Hf2SnSb3 (P-4m2)

The starting structure is a calculated one, made by putting other elements into a structure from the Materials Project or the Crystallography Open Database and relaxing it with the learned potential PET-OMat.

Method
r2SCAN: meta-GGA DFT (our DFT code), gave the structure
HSE06: hybrid DFT (our DFT code), relaxed for itself
PBEsol: plane-wave DFT (our DFT code), relaxed for itself
PET-OMAD-S: machine-learned potential, relaxed for itself

Computing times, on virtual CPUs of a shared AMD EPYC server
Method | k-points | One run
r2SCAN (our DFT code) | 9×9×4 | 63 s on 1 CPU
r2SCAN (VASP) | 9×9×4 | not given
PBEsol (our DFT code) | 9×9×4 | 41 s on 1 CPU
TPSS (VASP) | 9×9×4 | not given
HISS (our DFT code) | 7×7×3 | 49 s on 4 CPUs
HSE06 (our DFT code) | 7×7×3 | 42 s on 4 CPUs
PET-OMAD-S | n/a | under 1 s on 1 CPU
One run is the wall time to compute the 6-atom cell from scratch, at fixed geometry with those k-points, plus any analysis of its bands, orbitals and charges, which differs between methods.

HSE06 tends to make a metal's bands too wide and its moments too large, so a GGA is often nearer to measurement. The density of states is a broadened average over interpolated bands, and can be 20% or more from the value at the Fermi level itself.

Structure
Tetragonal, P-4m2 (No. 115), with a = 4.060 Å, c = 8.662 Å
Sn 1a (0, 0, 0)
Sb 1b (1/2, 1/2, 0), 2g (1/2, 0, 0.386)
Hf 2g (0, 1/2, 0.266)

Properties
Formation energy (eV/atom): r2SCAN gives −0.409, HSE06 gives −0.455, PBEsol gives −0.429, PET-OMAD-S gives −0.426
Volume per atom (Å³): r2SCAN gives 23.79, HSE06 gives 23.65, PBEsol gives 23.14, PET-OMAD-S gives 23.23
Bulk modulus (GPa): HSE06 gives 96, PBEsol gives 97, PET-OMAD-S gives 92
Density of states at E_F (states/eV per atom): r2SCAN gives 0.34, HSE06 gives 0.34, PBEsol gives 0.35
Shear modulus (GPa): PBEsol gives 49, PET-OMAD-S gives 51
Debye temperature from elasticity (K): PBEsol gives 257, PET-OMAD-S gives 263
Highest phonon at Γ (cm⁻¹): r2SCAN gives 197, PBEsol gives 204, PET-OMAD-S gives 198

It has no band gap in r2SCAN, and the states at the Fermi level are mainly Hf d and Sb p. It has none in HISS or HSE06 either.

Stability
At 0 K, r2SCAN finds no imaginary vibration at the zone centre.